Relaxed structures: MnRuAs4

In MnRuAs4, every As atom was replaced by P or Bi. Each began in the structure of MnRuAs4, and the atoms and the lattice relaxed within its symmetry.

MnRuAs4 (P2/m), spin-polarized, relaxed in PBEsol:
{"group": "P2/m", "cell": {"a": 5.384, "b": 2.915, "c": 6.104, "beta": 90.45}, "sites": [["As", "2m", 0.1702, 0, 0.6394], ["As", "2n", 0.3172, 0.5, 0.1318], ["Mn", "1a", 0, 0, 0], ["Ru", "1h", 0.5, 0.5, 0.5]]}

MnRuP4 (P2/m), spin-polarized, relaxed in PBEsol:
{"group": "P2/m", "cell": {"a": 5.066, "b": 2.784, "c": 5.796, "beta": 90.47}, "sites": [["Mn", "1a", 0, 0, 0], ["P", "2m", 0.1609, 0, 0.6331], ["P", "2n", 0.325, 0.5, 0.1229], ["Ru", "1h", 0.5, 0.5, 0.5]]}

MnRuP4 (P2/m), spin-polarized, relaxed in r2SCAN (doubtful):
{"group": "P2/m", "cell": {"a": 5.065, "b": 2.915, "c": 5.878, "beta": 90.58}, "sites": [["Mn", "1a", 0, 0, 0], ["P", "2m", 0.1645, 0, 0.6253], ["P", "2n", 0.3299, 0.5, 0.122], ["Ru", "1h", 0.5, 0.5, 0.5]]}

MnRuBi4 (P2/m), spin-polarized, not the ground state, relaxed in PBEsol:
{"group": "P2/m", "cell": {"a": 6.13, "b": 3.378, "c": 6.905, "beta": 90.24}, "sites": [["Bi", "2m", 0.1915, 0, 0.6455], ["Bi", "2n", 0.3053, 0.5, 0.1469], ["Mn", "1a", 0, 0, 0], ["Ru", "1h", 0.5, 0.5, 0.5]]}

MnRuP4 (P2/m), held on the lattice of MnRuAs4, spin-polarized, relaxed in PBEsol:
{"group": "P2/m", "cell": {"a": 5.381, "b": 2.915, "c": 6.107, "beta": 90.44}, "sites": [["Mn", "1a", 0, 0, 0], ["P", "2m", 0.1681, 0, 0.6272], ["P", "2n", 0.3224, 0.5, 0.1246], ["Ru", "1h", 0.5, 0.5, 0.5]]}

MnRuP4 (P2/m), held on the lattice of MnRuAs4, spin-polarized, relaxed in r2SCAN (doubtful):
{"group": "P2/m", "cell": {"a": 5.362, "b": 3.082, "c": 6.191, "beta": 90.47}, "sites": [["Mn", "1a", 0, 0, 0], ["P", "2m", 0.1703, 0, 0.6145], ["P", "2n", 0.3375, 0.5, 0.1224], ["Ru", "1h", 0.5, 0.5, 0.5]]}
